Relaxed structures: CrIrGa

In CrIrGa, every Ir atom was replaced by Ru, Rh or Pt. Each began in the structure of CrIrGa, and the atoms and the lattice relaxed within its symmetry.

CrIrGa (P3m1), spin-polarized, relaxed in PBEsol (doubtful):
{"group": "P3m1", "cell": {"a": 4.173, "c": 5.296}, "sites": [["Cr", "1a", 0, 0, 0.0034], ["Cr", "1b", "1/3", "2/3", 0.1619], ["Ga", "1b", "1/3", "2/3", 0.674], ["Ga", "1c", "2/3", "1/3", 0.3223], ["Ir", "1a", 0, 0, 0.4936], ["Ir", "1c", "2/3", "1/3", 0.8368]]}

CrIrGa (P3m1), spin-polarized, relaxed in HSE06:
{"group": "P3m1", "cell": {"a": 4.287, "c": 5.359}, "sites": [["Cr", "1a", 0, 0, 0.9857], ["Cr", "1b", "1/3", "2/3", 0.1961], ["Ga", "1b", "1/3", "2/3", 0.6969], ["Ga", "1c", "2/3", "1/3", 0.3187], ["Ir", "1a", 0, 0, 0.4799], ["Ir", "1c", "2/3", "1/3", 0.8148]]}

CrRuGa (P3m1), spin-polarized, relaxed in PBEsol (doubtful):
{"group": "P3m1", "cell": {"a": 4.149, "c": 5.254}, "sites": [["Cr", "1a", 0, 0, 0.9889], ["Cr", "1b", "1/3", "2/3", 0.1656], ["Ga", "1b", "1/3", "2/3", 0.6747], ["Ga", "1c", "2/3", "1/3", 0.3296], ["Ru", "1a", 0, 0, 0.4876], ["Ru", "1c", "2/3", "1/3", 0.8458]]}

CrRhGa (P3m1), spin-polarized, relaxed in PBEsol (doubtful):
{"group": "P3m1", "cell": {"a": 4.154, "c": 5.277}, "sites": [["Cr", "1a", 0, 0, 0.0083], ["Cr", "1b", "1/3", "2/3", 0.1619], ["Ga", "1b", "1/3", "2/3", 0.6756], ["Ga", "1c", "2/3", "1/3", 0.32], ["Rh", "1a", 0, 0, 0.4979], ["Rh", "1c", "2/3", "1/3", 0.8284]]}

CrPtGa (P3m1), spin-polarized, unstable to distortion according to a learned potential, relaxed in PBEsol (doubtful):
{"group": "P3m1", "cell": {"a": 4.222, "c": 5.378}, "sites": [["Cr", "1a", 0, 0, 0.0182], ["Cr", "1b", "1/3", "2/3", 0.1596], ["Ga", "1b", "1/3", "2/3", 0.6781], ["Ga", "1c", "2/3", "1/3", 0.3115], ["Pt", "1a", 0, 0, 0.4956], ["Pt", "1c", "2/3", "1/3", 0.8291]]}

CrPtGa (P3m1), spin-polarized, unstable to distortion according to a learned potential, relaxed in HSE06:
{"group": "P3m1", "cell": {"a": 4.376, "c": 5.489}, "sites": [["Cr", "1a", 0, 0, 0.981], ["Cr", "1b", "1/3", "2/3", 0.2179], ["Ga", "1b", "1/3", "2/3", 0.713], ["Ga", "1c", "2/3", "1/3", 0.3088], ["Pt", "1a", 0, 0, 0.4746], ["Pt", "1c", "2/3", "1/3", 0.7968]]}
